Tetragonal NaKHCl from first principles

This crystal was modelled from LiAgCl2 (P4/mmm; itself made from AgCl by substitution) by replacing Ag by K, then replacing Li by Na, then replacing 50% of the Cl by H in an ordered pattern.

Structure relaxed by PBEsol in the program GPAW. Also run on that structure: the hybrid HSE06 (Quantum ESPRESSO). Relaxed separately: the machine-learned potential MACE-MPA-0.

Computing times, on virtual CPUs of a shared server
Method | k-points | One run
PBEsol (GPAW) | 5×5×5 | 1.9 min on 2 CPUs
r2SCAN (VASP) | 5×5×5 | not given
HSE06 (Quantum ESPRESSO) | 3×3×3 | not given
MACE-MPA-0 | n/a | under 1 s on 1 CPU
One run is the wall time to compute the 8-atom cell from scratch, at fixed geometry with those k-points, plus any analysis of its bands, orbitals and charges, which differs between methods.

A machine-learned potential finds that this structure, once disturbed, distorts and gains at least 15 meV per atom. The HSE06 k-mesh misses a band edge, which was reached by a step of 0.23 eV along the PBEsol bands. In PBEsol, the conduction edge lies off the points of symmetry and was only roughly located, which at times puts the electron mass 10% or more off. In PBEsol, the valence edge lies off the points of symmetry and was only roughly located, which at times puts the hole mass 10% or more off.

data_NaKHCl
_symmetry_space_group_name_H-M 'I-4m2'
_symmetry_Int_Tables_number 119
_cell_length_a 5.773
_cell_length_b 5.773
_cell_length_c 11.084
_cell_angle_alpha 90
_cell_angle_beta 90
_cell_angle_gamma 90
loop_
_atom_site_label
_atom_site_fract_x
_atom_site_fract_y
_atom_site_fract_z
Na1 0 0.5 0.0179
Cl1 0 0 0
H1 0 0 0.5
H2 0 0.5 0.25
Cl2 0.5 0 0.25
K1 0 0 0.2688

Band gap (eV): PBEsol gives 3.61, HSE06 gives 4.77
Formation energy (eV/atom): PBEsol gives −0.999, MACE-MPA-0 gives −1.046
Volume per atom (Å³): PBEsol gives 23.08, MACE-MPA-0 gives 24.03
Harmonic-mean electron mass (m_e): PBEsol gives 0.792
Harmonic-mean hole mass (m_e): PBEsol gives 4.57

In PBEsol the gap is indirect; the valence edge is mainly H s. RPBE in the program VASP disagrees on the volume per atom, giving 26.42 Å³.

At 0 K, PBEsol finds it unstable, with imaginary vibration at the zone centre (down to 170i cm⁻¹).